Monoclinic TaVSe5 from first principles

TaVSe5 was built from TaVO5 (C2/m; itself made from Ta2O5 by substitution) by replacing O by Se.

The geometry is from PBE (420 eV cutoff) under symmetry constraints.

Computing times, on virtual CPUs of a shared Intel Xeon (Granite Rapids) server
Method | k-points | One run
PBE | 5×5×4 | 3.6 min on 16 CPUs
One run is the wall time to compute the 14-atom cell from scratch, at fixed geometry with those k-points, plus any analysis of its bands, orbitals and charges, which differs between methods.

A machine-learned potential finds that this structure, once disturbed, distorts and gains at least 143 meV per atom. The density of states is a broadened average over interpolated bands, and can be 20% or more from the value at the Fermi level itself. The spins were started parallel, and another order may lie lower.

Monoclinic, C2/m (No. 12), with a = 10.349 Å, b = 9.727 Å, c = 8.123 Å, β = 106.2°
Se 8j (0.4059, 0.255, 0.184), 4i (0.6651, 0, 0.152), 2c (0, 0, 1/2), 4i (0.1570, 0, 0.131), 2d (0, 1/2, 1/2)
V 4i (0.0517, 0, 0.801)
Ta 4i (0.4354, 0, 0.183)

Property | PBE
Formation energy (eV/atom) | −0.327
Spin moment per atom (μB) | 0.11
Volume per atom (Å³) | 28.04
Density of states within 0.4 eV of E_F (states/eV per atom) | 0.66

It has no band gap in PBE, and the states at the Fermi level are mainly Se p and V d. The hybrid HSE06 in a DFT program has no result, as its electronic state failed the program's own checks.